Relaxed structures from a DFT study of C on O's site in ZrO2 (Pca21)

They can include metastable forms and reference structures, such as a clean host or a free molecule. Learned potentials proposed many of the starting structures, and made any amorphous part.

A periodic cell (CO127Zr64, charge +4), relaxed in r2SCAN:
192
Lattice="0 10.1442 10.1948 0 10.1442 -10.1948 -10.5722 10.1442 0" pbc="T T T"
O -1.215 10.339 -8.934
O -3.857 15.005 -8.904
O -6.505 15.41 -8.915
O -1.782 12.927 -8.397
O -7.256 18.14 -8.333
Zr -0.206 8.937 -7.651
Zr -2.824 11.289 -7.648
Zr -5.462 14.026 -7.638
Zr -8.095 16.383 -7.644
O -1.422 10.328 -6.361
O -6.737 15.371 -6.38
O -4.092 15.016 -6.347
O -1.508 15.394 -6.3
O -9.354 20.033 -6.338
O -6.698 20.337 -6.271
O -0.742 7.926 -5.851
O -3.384 17.431 -5.864
O -3.361 12.317 -5.844
O -6.009 13.013 -5.797
O -0.758 13.008 -5.77
O -8.653 17.355 -5.801
O -6.018 18.035 -5.824
O -8.696 22.441 -5.844
Zr -2.491 8.945 -5.084
Zr -5.122 11.319 -5.105
Zr -7.786 14.024 -5.099
Zr -10.442 16.373 -5.106
Zr -5.134 16.382 -5.098
Zr -2.555 13.98 -5.011
Zr -7.779 18.992 -5.008
Zr -10.43 21.441 -5.05
O -6.517 15.392 -3.851
O -1.22 5.25 -3.796
O -3.877 9.948 -3.807
O -6.511 10.342 -3.795
O -1.235 10.324 -3.804
O -9.172 15.015 -3.801
O -3.869 15.04 -3.791
O -1.228 15.374 -3.788
O -9.157 20.099 -3.806
O -3.855 20.1 -3.815
O -6.493 20.451 -3.788
O -9.148 25.158 -3.822
O -1.931 7.942 -3.275
O -4.559 12.352 -3.311
O -9.858 17.429 -3.306
O -4.568 17.406 -3.278
O -1.925 18.072 -3.299
O -9.859 22.48 -3.281
O -7.189 23.13 -3.332
O -1.948 13.009 -3.229
O -7.242 13.067 -3.19
O -7.205 18.088 -3.23
Zr -0.167 8.972 -2.558
Zr -5.407 14.049 -2.604
Zr -8.131 16.415 -2.582
Zr -0.162 3.873 -2.542
Zr -2.802 6.252 -2.544
Zr -5.463 8.953 -2.521
Zr -8.101 11.337 -2.535
Zr -2.819 11.306 -2.527
Zr -0.161 14.02 -2.521
Zr -2.804 16.402 -2.526
Zr -5.416 19.101 -2.529
Zr -8.083 21.464 -2.539
O -6.652 15.476 -1.353
O -4.077 9.942 -1.255
O -1.435 10.311 -1.26
O -1.428 15.399 -1.25
O -9.363 20.102 -1.269
O -4.053 20.113 -1.265
O -6.703 20.483 -1.262
O -9.351 25.176 -1.267
O -1.418 5.251 -1.247
O -6.73 10.331 -1.225
O -4.074 15.013 -1.249
O -9.334 15.057 -1.224
O -0.707 2.865 -0.721
O -3.361 7.264 -0.728
O -0.722 7.947 -0.736
O -6.022 7.958 -0.697
O -8.699 12.346 -0.729
O -3.377 12.319 -0.713
O -6.007 13.011 -0.748
O -0.719 13.015 -0.706
O -8.667 17.414 -0.746
O -3.371 17.402 -0.721
O -5.984 18.109 -0.705
O -0.73 18.096 -0.733
O -8.644 22.48 -0.731
O -3.349 22.486 -0.738
O -6.001 23.166 -0.74
O -8.638 27.561 -0.726
Zr -7.659 14.074 -0.283
Zr -10.481 11.247 -0.13
Zr -2.475 3.883 -0.001
Zr -5.13 6.236 -0.019
Zr -7.784 8.951 0.031
Zr -2.502 8.967 0.008
Zr -5.12 11.296 0.008
Zr -2.486 14.024 0.003
Zr -5.128 16.407 0.013
Zr -10.454 16.479 -0.012
Zr -7.766 19.116 -0.038
Zr -2.493 19.091 -0.016
Zr -10.417 21.462 0.011
Zr -5.125 21.484 0.001
Zr -7.774 24.171 0.008
Zr -10.414 26.538 -0.005
O -6.578 15.251 1.239
O -1.242 5.278 1.318
O -3.866 9.961 1.295
O -9.201 10.152 1.309
O -1.216 10.305 1.286
O -9.245 14.404 1.284
O -3.853 15.039 1.298
O -1.217 15.409 1.296
O -9.156 20.053 1.288
O -3.866 20.082 1.278
O -6.508 20.489 1.284
O -9.153 25.179 1.284
O -6.502 10.35 1.357
O -7.684 12.947 1.736
O -4.58 7.253 1.799
O -1.891 7.917 1.792
O -4.673 12.361 1.797
O -1.961 13.015 1.827
C -8.956 13.24 1.797
O -9.777 17.227 1.842
O -4.603 17.377 1.832
O -7.201 18.109 1.752
O -1.958 18.107 1.818
O -9.86 22.462 1.831
O -4.531 22.488 1.818
O -7.213 23.157 1.825
O -9.848 27.598 1.794
Zr -2.854 6.274 2.544
Zr -0.16 8.923 2.542
Zr -0.174 14.019 2.544
Zr -5.443 19.117 2.518
Zr -8.098 21.461 2.547
Zr -5.427 8.911 2.575
Zr -2.814 11.328 2.56
Zr -5.368 14.08 2.584
Zr -2.798 16.407 2.556
Zr -0.393 3.986 2.734
Zr -8.024 11.071 2.76
Zr -7.949 16.616 2.81
O -4.09 9.969 3.841
O -1.432 10.297 3.802
O -4.086 15.03 3.847
O -9.37 15.079 3.797
O -6.704 15.313 3.847
O -1.452 15.384 3.843
O -9.355 20.075 3.833
O -4.073 20.069 3.833
O -6.691 20.452 3.838
O -9.377 25.154 3.829
O -6.115 12.882 4.185
O -6.152 17.949 4.21
O -0.722 7.917 4.348
O -3.395 12.357 4.347
O -0.728 13.001 4.366
O -3.395 17.414 4.377
O -8.631 22.447 4.394
O -8.686 17.451 4.476
Zr -2.49 8.954 5.089
Zr -5.131 11.321 5.123
Zr -7.793 13.992 5.121
Zr -2.476 14.016 5.117
Zr -5.128 16.409 5.13
Zr -7.763 19.175 5.142
Zr -10.42 21.461 5.088
Zr -10.449 16.398 5.156
O -1.225 10.317 6.361
O -3.86 15.034 6.383
O -6.512 15.375 6.373
O -9.158 20.096 6.394
O -4.559 12.356 6.884
O -1.919 13.021 6.923
O -9.871 17.378 6.949
O -4.585 17.415 6.915
O -7.2 18.085 6.9
O -9.874 22.459 6.93
Zr -0.174 8.931 7.62
Zr -2.814 11.332 7.627
Zr -8.086 16.393 7.649
Zr -5.441 14.036 7.656
O -1.419 10.324 8.896
O -4.057 15.021 8.929
O -6.709 15.398 8.922
O -9.363 20.07 8.925

A periodic cell (CO127Zr64, charge +4), relaxed in r2SCAN:
192
Lattice="0 10.1442 10.1948 0 10.1442 -10.1948 -10.5722 10.1442 0" pbc="T T T"
O -1.257 10.299 -8.896
O -3.834 15.031 -8.919
O -6.489 15.435 -8.921
O -9.23 20.256 -8.852
O -1.659 12.888 -8.498
O -7.25 18.173 -8.333
Zr -5.435 14.052 -7.651
Zr -0.18 8.928 -7.627
Zr -2.802 11.329 -7.634
Zr -8.067 16.401 -7.645
O -1.403 10.337 -6.355
O -4.048 15.032 -6.365
O -6.698 15.393 -6.38
O -9.332 20.038 -6.305
O -6.669 20.36 -6.251
O -0.717 13.011 -5.889
O -8.702 22.475 -5.89
O -0.71 7.945 -5.829
O -3.343 12.348 -5.845
O -5.987 13.027 -5.821
O -8.618 17.365 -5.785
O -3.338 17.417 -5.826
O -5.988 18.052 -5.816
Zr -2.477 8.968 -5.082
Zr -5.106 11.336 -5.115
Zr -7.759 14.033 -5.113
Zr -2.475 14.025 -5.086
Zr -10.412 16.383 -5.122
Zr -5.105 16.39 -5.097
Zr -10.432 21.481 -5.055
Zr -7.756 19.008 -4.985
O -9.164 15.029 -3.851
O -1.217 5.281 -3.823
O -3.863 9.967 -3.808
O -6.504 10.346 -3.82
O -1.218 10.338 -3.798
O -3.852 15.019 -3.816
O -6.506 15.39 -3.84
O -1.208 15.397 -3.828
O -9.133 20.121 -3.792
O -3.832 20.123 -3.807
O -6.466 20.465 -3.774
O -9.129 25.189 -3.814
O -1.924 7.968 -3.262
O -4.578 12.35 -3.287
O -1.916 13.018 -3.291
O -9.839 17.438 -3.293
O -4.554 17.412 -3.267
O -1.897 18.1 -3.267
O -9.845 22.509 -3.296
O -7.181 23.148 -3.343
O -7.233 13.05 -3.215
O -7.185 18.1 -3.211
Zr -8.035 11.265 -2.676
Zr -0.164 3.894 -2.601
Zr -5.414 14.047 -2.578
Zr -8.121 16.417 -2.616
Zr -2.785 16.393 -2.574
Zr -2.788 6.272 -2.548
Zr -5.445 8.962 -2.523
Zr -0.161 8.982 -2.535
Zr -2.813 11.338 -2.536
Zr -0.142 14.047 -2.535
Zr -5.403 19.116 -2.515
Zr -8.069 21.483 -2.537
O -1.386 5.26 -1.271
O -4.091 9.987 -1.256
O -1.435 10.348 -1.258
O -9.283 15.01 -1.312
O -4.047 15.025 -1.262
O -1.406 15.434 -1.271
O -6.593 15.581 -1.344
O -9.35 20.109 -1.254
O -4.062 20.133 -1.255
O -9.34 25.222 -1.269
O -6.763 10.401 -1.234
O -6.709 20.495 -1.248
O -0.733 2.851 -0.83
O -5.996 23.184 -0.753
O -8.658 27.656 -0.76
O -3.352 7.287 -0.725
O -6.016 8.01 -0.682
O -0.705 7.972 -0.713
O -3.415 12.375 -0.732
O -0.723 13.037 -0.729
O -6.137 13.07 -0.714
O -8.616 17.375 -0.714
O -3.327 17.408 -0.745
O -5.945 18.161 -0.656
O -0.686 18.16 -0.693
O -8.648 22.515 -0.748
O -3.347 22.507 -0.746
Zr -7.631 14.37 -0.133
Zr -0.091 1.116 -0.048
Zr -2.468 3.908 -0.021
Zr -5.116 6.277 -0.021
Zr -7.79 9.009 0.047
Zr -2.489 8.989 0.008
Zr -5.14 11.359 0.003
O -8.888 12.577 0.009
Zr -2.47 14.053 -0.005
Zr -10.41 16.437 -0.013
Zr -5.045 16.461 0
Zr -7.758 19.117 0.001
Zr -2.52 19.088 0.012
Zr -10.403 21.486 0.004
Zr -5.124 21.498 0.006
Zr -7.76 24.194 -0.004
Zr -10.401 26.568 -0.002
O -1.231 5.279 1.284
O -3.878 10 1.283
O -1.218 10.355 1.288
C -8.923 12.791 1.304
O -9.157 15.046 1.264
O -3.828 15.064 1.3
O -6.491 15.353 1.272
O -1.195 15.421 1.277
O -9.138 20.11 1.287
O -3.86 20.118 1.292
O -6.497 20.494 1.292
O -9.128 25.207 1.269
O -6.511 10.384 1.355
O -4.58 7.264 1.819
O -1.944 7.981 1.826
O -4.671 12.393 1.797
O -7.689 12.99 1.765
O -1.953 13.039 1.826
O -9.871 17.404 1.83
O -4.553 17.423 1.828
O -7.211 18.095 1.834
O -1.928 18.099 1.826
O -9.843 22.496 1.821
O -4.488 22.528 1.803
O -7.192 23.174 1.808
O -9.834 27.584 1.822
Zr -2.814 6.288 2.543
Zr -0.163 8.983 2.543
Zr -0.153 14.037 2.532
Zr -5.438 19.124 2.54
Zr -0.211 4.005 2.595
Zr -5.409 8.937 2.566
Zr -2.811 11.347 2.553
Zr -5.346 14.101 2.62
Zr -8.101 16.445 2.582
Zr -2.774 16.421 2.565
Zr -8.081 21.484 2.55
Zr -8.017 11.071 2.804
O -1.409 5.257 3.812
O -4.069 9.977 3.843
O -1.432 10.353 3.836
O -9.346 15.036 3.841
O -4.062 15.052 3.848
O -6.701 15.386 3.818
O -1.414 15.401 3.826
O -9.356 20.109 3.832
O -4.048 20.109 3.825
O -6.695 20.48 3.829
O -9.34 25.168 3.801
O -6.09 12.926 4.217
O -3.395 12.388 4.334
O -0.699 7.963 4.371
O -0.695 13.031 4.374
O -8.63 17.406 4.375
O -3.343 17.411 4.398
O -5.992 18.103 4.362
O -8.62 22.46 4.41
Zr -2.464 8.965 5.104
Zr -5.106 11.335 5.129
Zr -7.771 14.036 5.094
Zr -2.464 14.041 5.098
Zr -10.406 16.424 5.118
Zr -5.121 16.441 5.127
Zr -7.751 19.104 5.071
Zr -10.413 21.481 5.101
O -1.188 10.336 6.398
O -3.847 15.05 6.38
O -6.501 15.399 6.364
O -9.133 20.07 6.368
O -4.546 12.372 6.889
O -1.899 13.022 6.868
O -9.855 17.416 6.921
O -4.578 17.42 6.949
O -7.201 18.112 6.91
O -9.806 22.472 6.982
Zr -2.808 11.361 7.629
Zr -5.435 14.058 7.643
Zr -8.075 16.421 7.643
Zr -0.148 8.954 7.654
O -1.474 10.314 8.926
O -4.045 15.044 8.925
O -6.696 15.434 8.921
O -9.369 20.321 8.937

A periodic cell (CO63Zr32, charge +4), relaxed in r2SCAN:
96
Lattice="10.5722 0 0 5.2861 -10.1442 0 5.2861 0 -10.1948" pbc="T T T"
Zr 8.061 -1.103 -10.165
O 12.245 -7.692 -10.061
O 14.622 -4.913 -8.972
O 19.875 -9.995 -8.907
O 14.645 -9.934 -8.874
O 11.948 -5.679 -8.877
O 17.314 -5.247 -8.91
O 9.338 -4.877 -8.921
O 11.969 -0.213 -8.914
O 6.633 -0.05 -8.878
C 12.206 -7.161 -8.754
O 8.845 -7.415 -8.488
O 16.556 -7.914 -8.404
O 11.285 -3.041 -8.407
O 6.02 -2.864 -8.384
O 8.629 -2.152 -8.392
O 13.904 -2.213 -8.358
O 13.574 -7.235 -8.318
Zr 10.436 -1.26 -7.655
Zr 18.303 -8.993 -7.64
Zr 15.755 -6.21 -7.62
Zr 7.773 -3.858 -7.645
Zr 13.065 -3.862 -7.58
Zr 5.104 -1.201 -7.649
Zr 13.129 -9.145 -7.487
Zr 10.278 -6.195 -7.543
O 9.151 -9.962 -6.38
O 6.479 -5.267 -6.375
O 11.771 -5.256 -6.356
O 9.094 -4.933 -6.364
O 14.439 -4.919 -6.392
O 6.523 -0.238 -6.351
O 11.78 -0.197 -6.372
O 14.469 -10.07 -6.317
O 12.469 -7.988 -5.852
O 15.101 -7.349 -5.949
O 9.856 -2.271 -5.877
O 4.57 -2.206 -5.854
O 7.204 -7.961 -5.845
O 9.826 -7.301 -5.818
O 7.225 -2.917 -5.797
O 12.511 -2.888 -5.85
Zr 10.746 -8.982 -5.102
Zr 16.016 -8.971 -5.081
Zr 13.37 -6.28 -5.129
Zr 5.431 -3.884 -5.101
Zr 10.728 -3.901 -5.071
Zr 13.387 -1.198 -5.13
Zr 8.055 -6.291 -5.047
Zr 8.104 -1.257 -5.034
O 9.36 -4.929 -3.852
O 9.347 -9.955 -3.831
O 14.675 -9.98 -3.791
O 12.019 -5.269 -3.821
O 6.69 -5.248 -3.839
O 14.629 -4.896 -3.849
O 6.718 -0.193 -3.81
O 12.015 -0.221 -3.835
O 13.967 -7.305 -3.373
O 11.287 -7.956 -3.299
O 6.072 -7.945 -3.276
O 6.013 -2.864 -3.28
O 11.299 -2.878 -3.288
O 3.384 -2.189 -3.309
O 8.696 -2.202 -3.252
O 8.633 -7.243 -3.192
Zr 7.83 -9.037 -2.677
Zr 13.052 -8.952 -2.568
Zr 5.115 -6.262 -2.6
Zr 10.485 -6.239 -2.591
Zr 7.756 -3.879 -2.614
Zr 13.072 -3.87 -2.583
Zr 5.133 -1.182 -2.557
Zr 10.449 -1.181 -2.522
O 9.287 -4.726 -1.374
O 6.502 -10.088 -1.268
O 14.387 -9.971 -1.266
O 9.116 -9.912 -1.256
O 6.578 -5.285 -1.295
O 11.839 -5.24 -1.266
O 3.889 -4.882 -1.293
O 6.49 -0.199 -1.261
O 12.453 -7.926 -0.758
O 4.521 -7.299 -0.849
O 1.929 -2.773 -0.785
O 9.771 -7.251 -0.734
O 7.222 -2.939 -0.724
O 4.559 -2.167 -0.722
O 9.902 -2.109 -0.67
Zr 8.275 -6.014 -0.182
Zr 5.389 -3.853 -0.076
Zr 5.224 -8.996 -0.016
Zr 10.747 -8.969 -0.009
Zr 13.388 -6.244 -0.027
Zr 10.814 -3.821 -0.025
Zr 8.055 -1.226 -0.009

A periodic cell (CO127Zr64, charge +4), relaxed in r2SCAN:
192
Lattice="0 10.1442 10.1948 0 10.1442 -10.1948 -10.5722 10.1442 0" pbc="T T T"
O -1.244 10.298 -8.912
O -3.845 15.012 -8.921
O -6.495 15.42 -8.926
O -9.23 20.251 -8.864
O -1.686 12.875 -8.488
O -7.252 18.152 -8.357
Zr -2.811 11.303 -7.651
Zr -5.448 14.04 -7.655
Zr -8.078 16.395 -7.655
Zr -0.179 8.927 -7.632
O -1.414 10.327 -6.364
O -4.072 15.031 -6.37
O -6.713 15.391 -6.391
O -9.34 20.066 -6.336
O -6.692 20.405 -6.309
O -3.351 12.335 -5.86
O -0.712 7.944 -5.827
O -5.992 13.026 -5.811
O -0.739 12.999 -5.835
O -8.633 17.374 -5.801
O -3.351 17.417 -5.842
O -6 18.069 -5.834
O -8.68 22.462 -5.836
Zr -2.485 8.953 -5.093
Zr -5.105 11.326 -5.132
Zr -7.77 14.03 -5.123
Zr -2.51 14.007 -5.064
Zr -10.42 16.378 -5.123
Zr -5.12 16.4 -5.114
Zr -10.422 21.456 -5.063
Zr -7.766 19.04 -5.039
O -6.51 15.387 -3.866
O -1.222 5.266 -3.833
O -3.872 9.957 -3.82
O -6.508 10.34 -3.838
O -1.231 10.333 -3.808
O -9.162 15.025 -3.848
O -3.863 15.034 -3.823
O -1.215 15.386 -3.82
O -9.149 20.1 -3.804
O -3.837 20.109 -3.819
O -6.483 20.465 -3.804
O -9.136 25.178 -3.808
O -1.93 7.958 -3.27
O -4.573 12.344 -3.308
O -1.94 13.022 -3.261
O -9.858 17.413 -3.279
O -4.56 17.41 -3.276
O -1.895 18.093 -3.284
O -9.863 22.483 -3.277
O -7.201 23.155 -3.308
O -7.241 13.056 -3.197
O -7.201 18.101 -3.243
Zr -8.033 11.254 -2.691
Zr -0.163 3.88 -2.602
Zr -2.798 6.258 -2.565
Zr -0.164 8.976 -2.56
Zr -5.403 14.053 -2.615
Zr -8.116 16.419 -2.62
Zr -2.784 16.397 -2.571
Zr -5.448 8.946 -2.541
Zr -2.816 11.321 -2.542
Zr -0.148 14.032 -2.531
Zr -5.417 19.115 -2.538
Zr -8.081 21.474 -2.544
O -6.584 15.551 -1.381
O -1.395 5.251 -1.285
O -4.087 9.964 -1.267
O -1.435 10.32 -1.266
O -6.751 10.39 -1.257
O -9.278 15.001 -1.291
O -4.045 15.012 -1.278
O -1.41 15.422 -1.271
O -9.352 20.086 -1.263
O -4.061 20.117 -1.27
O -6.71 20.485 -1.267
O -9.342 25.206 -1.267
O -0.729 2.853 -0.828
O -8.663 27.645 -0.767
O -3.352 7.269 -0.733
O -0.705 7.94 -0.731
O -6.016 7.996 -0.698
O -3.406 12.348 -0.727
O -6.097 13.041 -0.74
O -0.723 13.021 -0.722
O -8.62 17.35 -0.698
O -3.33 17.402 -0.747
O -5.962 18.145 -0.677
O -0.691 18.144 -0.714
O -8.646 22.487 -0.733
O -3.347 22.489 -0.742
O -5.994 23.178 -0.742
Zr -7.584 14.277 -0.186
Zr -10.446 16.429 -0.055
Zr -0.034 1.139 -0.031
Zr -2.471 3.895 -0.029
Zr -5.124 6.262 -0.027
Zr -7.79 9.003 0.031
Zr -2.498 8.972 0
Zr -5.128 11.328 -0.004
Zr -2.476 14.04 -0.012
Zr -5.055 16.449 -0.019
Zr -7.76 19.105 -0.014
Zr -2.505 19.091 -0.004
Zr -10.409 21.465 0.001
Zr -5.126 21.486 -0.008
Zr -7.763 24.179 -0.005
Zr -10.408 26.556 -0.007
O -8.887 12.602 0.153
O -6.542 15.379 1.227
O -1.235 5.256 1.278
O -3.876 9.983 1.272
O -1.217 10.318 1.281
O -6.519 10.371 1.32
O -9.184 14.634 1.32
O -3.861 15.04 1.281
O -1.211 15.406 1.271
O -9.154 20.059 1.282
O -3.866 20.099 1.277
O -6.507 20.478 1.275
O -9.139 25.19 1.268
C -8.935 13.146 1.458
O -4.58 7.262 1.807
O -1.919 7.946 1.802
O -4.683 12.364 1.812
O -1.959 13.023 1.82
O -9.856 17.249 1.813
O -4.573 17.401 1.819
O -7.232 18.096 1.848
O -1.937 18.089 1.818
O -9.855 22.466 1.824
O -4.508 22.505 1.808
O -7.202 23.164 1.818
O -9.844 27.575 1.809
O -7.568 13.073 1.892
Zr -2.828 6.271 2.533
Zr -0.16 8.933 2.53
Zr -2.809 11.332 2.55
Zr -0.159 14.024 2.526
Zr -2.79 16.401 2.548
Zr -5.441 19.111 2.529
Zr -8.09 21.464 2.538
Zr -5.431 8.941 2.552
Zr -5.402 14.078 2.591
Zr -8.075 16.449 2.618
Zr -0.282 3.971 2.659
Zr -8.034 11.157 2.714
O -1.457 5.246 3.841
O -4.072 9.963 3.828
O -1.419 10.317 3.81
O -9.366 15.043 3.849
O -4.079 15.026 3.823
O -6.705 15.384 3.817
O -1.423 15.389 3.816
O -9.354 20.086 3.817
O -4.051 20.09 3.814
O -6.692 20.473 3.815
O -9.351 25.159 3.804
O -0.699 7.936 4.345
O -3.368 12.349 4.345
O -6.047 12.966 4.285
O -0.696 13.016 4.365
O -8.626 17.403 4.365
O -3.346 17.392 4.384
O -5.995 18.087 4.351
O -8.616 22.44 4.408
Zr -2.469 8.957 5.091
Zr -5.109 11.327 5.112
Zr -7.776 14.023 5.104
Zr -2.471 14.027 5.086
Zr -10.417 16.41 5.132
Zr -5.121 16.415 5.111
Zr -7.746 19.103 5.06
Zr -10.412 21.463 5.082
O -1.192 10.327 6.38
O -3.853 15.035 6.365
O -6.503 15.396 6.362
O -9.137 20.06 6.356
O -4.554 12.353 6.896
O -1.903 13.016 6.87
O -9.854 17.414 6.914
O -4.579 17.406 6.934
O -7.204 18.106 6.9
O -9.809 22.461 6.972
Zr -0.148 8.957 7.649
Zr -2.804 11.347 7.626
Zr -5.441 14.042 7.638
Zr -8.079 16.413 7.642
O -1.45 10.319 8.919
O -4.048 15.031 8.916
O -6.701 15.423 8.918
O -9.351 20.325 8.928

A periodic cell (CO63Zr32, charge +1, atomic moments summing to 0.7 μB), relaxed in r2SCAN:
96
Lattice="10.5722 0 0 5.2861 -10.1442 0 5.2861 0 -10.1948" pbc="T T T"
Zr 16.035 -8.967 -10.185
Zr 18.625 -6.258 -10.193
O 14.706 -10.013 -8.9
O 11.951 -5.307 -8.903
O 17.229 -5.262 -8.936
O 9.333 -4.889 -8.921
O 14.589 -4.875 -8.917
O 6.757 -0.223 -8.946
O 12.155 -0.104 -8.926
O 9.724 -9.426 -8.604
O 11.335 -2.844 -8.453
O 13.799 -7.295 -8.362
O 5.986 -2.904 -8.363
O 8.653 -2.227 -8.363
O 13.958 -2.067 -8.396
O 16.506 -7.961 -8.331
O 8.503 -7.138 -8.272
C 10.669 -8.456 -8.169
Zr 7.752 -3.915 -7.665
Zr 13.034 -3.881 -7.67
Zr 13.075 -9.051 -7.634
Zr 18.297 -8.888 -7.555
Zr 10.353 -6.284 -7.586
Zr 15.647 -6.259 -7.646
Zr 5.17 -1.241 -7.595
Zr 10.429 -1.218 -7.621
O 6.48 -5.291 -6.383
O 11.787 -5.244 -6.382
O 9.15 -4.893 -6.383
O 14.405 -4.891 -6.377
O 11.741 -0.161 -6.368
O 9.104 -9.996 -6.331
O 14.406 -9.98 -6.339
O 6.539 -0.27 -6.339
O 12.476 -7.956 -5.877
O 12.479 -2.863 -5.885
O 15.127 -7.272 -5.819
O 7.222 -2.934 -5.813
O 4.578 -2.218 -5.834
O 9.857 -2.206 -5.819
O 7.194 -7.971 -5.733
O 9.845 -7.19 -5.682
Zr 10.723 -8.962 -5.165
Zr 15.974 -8.973 -5.058
Zr 13.352 -6.27 -5.113
Zr 8.067 -6.246 -5.082
Zr 5.429 -3.92 -5.104
Zr 10.726 -3.911 -5.103
Zr 8.072 -1.234 -5.068
Zr 13.349 -1.195 -5.098
O 9.345 -9.956 -3.826
O 14.622 -9.991 -3.772
O 6.665 -5.294 -3.821
O 11.977 -5.27 -3.831
O 9.324 -4.883 -3.825
O 14.611 -4.905 -3.828
O 6.694 -0.191 -3.82
O 11.981 -0.205 -3.843
O 11.275 -7.972 -3.284
O 13.909 -7.298 -3.3
O 5.991 -2.898 -3.299
O 11.28 -2.895 -3.292
O 3.34 -2.203 -3.29
O 5.957 -8.013 -3.196
O 8.599 -7.244 -3.223
O 8.62 -2.216 -3.24
Zr 7.796 -8.996 -2.586
Zr 5.088 -6.279 -2.562
Zr 10.396 -6.289 -2.56
Zr 7.746 -3.938 -2.577
Zr 13.046 -3.905 -2.557
Zr 5.114 -1.195 -2.577
Zr 13.027 -8.979 -2.539
Zr 10.405 -1.23 -2.545
O 9.159 -9.963 -1.265
O 6.487 -5.296 -1.276
O 11.781 -5.278 -1.287
O 3.841 -4.908 -1.277
O 9.14 -4.89 -1.275
O 1.27 -0.253 -1.327
O 6.485 -0.225 -1.27
O 14.409 -9.991 -1.173
O 7.199 -2.941 -0.757
O 4.578 -2.232 -0.756
O 7.244 -7.97 -0.726
O 12.493 -7.96 -0.726
O 4.543 -7.266 -0.732
O 9.87 -7.26 -0.691
O 1.923 -2.913 -0.722
O 9.854 -2.204 -0.711
Zr 5.508 -8.956 -0.195
Zr 8.017 -1.292 -0.055
Zr 8.076 -6.26 -0.016
Zr 5.408 -3.943 -0.02
Zr 10.726 -3.918 -0.021
Zr 2.836 -1.224 -0.015

A periodic cell (CO63Zr32, charge +3, atomic moments summing to 0.7 μB), relaxed in r2SCAN:
96
Lattice="10.5722 0 0 5.2861 -10.1442 0 5.2861 0 -10.1948" pbc="T T T"
O 12 -10.116 -8.963
O 14.699 -9.998 -8.899
O 11.998 -5.33 -8.892
O 17.292 -5.283 -8.936
O 9.352 -4.967 -8.923
O 14.632 -4.855 -8.934
O 12.027 -0.207 -8.918
O 20.057 -9.536 -8.736
C 9.913 -8.226 -8.47
O 13.875 -7.308 -8.459
O 16.597 -7.925 -8.395
O 8.78 -7.425 -8.402
O 11.306 -2.912 -8.423
O 6.015 -2.841 -8.417
O 8.635 -2.205 -8.388
O 13.952 -2.049 -8.409
Zr 15.658 -6.247 -7.674
Zr 7.754 -3.904 -7.679
Zr 13.079 -3.835 -7.676
Zr 10.41 -1.256 -7.654
Zr 13.181 -9.023 -7.615
Zr 5.162 -1.209 -7.596
Zr 18.143 -9.048 -7.52
Zr 10.479 -6.146 -7.519
O 6.489 -5.278 -6.396
O 11.808 -5.15 -6.357
O 9.167 -4.893 -6.406
O 14.416 -4.896 -6.393
O 6.514 -0.169 -6.374
O 9.098 -9.976 -6.336
O 14.403 -9.992 -6.33
O 11.703 -0.176 -6.349
O 12.331 -7.801 -6.124
O 15.064 -7.323 -5.916
O 7.212 -2.906 -5.866
O 12.501 -2.822 -5.893
O 4.593 -2.208 -5.874
O 7.146 -7.945 -5.793
O 9.817 -7.234 -5.802
O 9.843 -2.206 -5.837
Zr 10.717 -8.954 -5.121
Zr 8.078 -6.254 -5.104
Zr 13.354 -6.255 -5.136
Zr 5.44 -3.91 -5.115
Zr 10.734 -3.848 -5.076
Zr 8.062 -1.236 -5.072
Zr 13.376 -1.199 -5.071
Zr 15.957 -8.945 -5.027
O 9.338 -4.886 -3.85
O 9.379 -9.958 -3.811
O 14.631 -9.997 -3.788
O 6.688 -5.284 -3.837
O 11.999 -5.253 -3.835
O 14.626 -4.899 -3.849
O 6.716 -0.17 -3.833
O 12.008 -0.179 -3.848
O 11.327 -7.925 -3.367
O 13.951 -7.319 -3.399
O 8.64 -7.262 -3.296
O 6.02 -2.877 -3.328
O 11.314 -2.877 -3.302
O 3.379 -2.203 -3.302
O 8.648 -2.228 -3.279
O 5.98 -8 -3.208
Zr 7.827 -8.984 -2.597
Zr 13.049 -8.959 -2.561
Zr 5.114 -6.254 -2.585
Zr 10.415 -6.263 -2.59
Zr 7.759 -3.926 -2.585
Zr 13.069 -3.887 -2.575
Zr 5.139 -1.203 -2.558
Zr 10.413 -1.224 -2.571
O 9.161 -9.956 -1.259
O 6.502 -5.272 -1.281
O 11.807 -5.27 -1.299
O 3.862 -4.889 -1.3
O 9.169 -4.871 -1.302
O 1.288 -0.269 -1.341
O 6.509 -0.193 -1.282
O 14.444 -9.981 -1.237
O 7.207 -7.939 -0.758
O 12.491 -7.942 -0.769
O 4.515 -7.274 -0.82
O 9.864 -7.27 -0.77
O 7.198 -2.906 -0.761
O 1.944 -2.897 -0.734
O 4.575 -2.215 -0.739
O 9.855 -2.189 -0.731
Zr 5.506 -8.967 -0.286
Zr 13.344 -6.224 -0.093
Zr 8.032 -1.264 -0.071
Zr 10.739 -8.959 -0.02
Zr 8.118 -6.237 -0.046
Zr 5.42 -3.936 -0.018
Zr 10.75 -3.884 -0.041
Zr 2.822 -1.192 -0.014
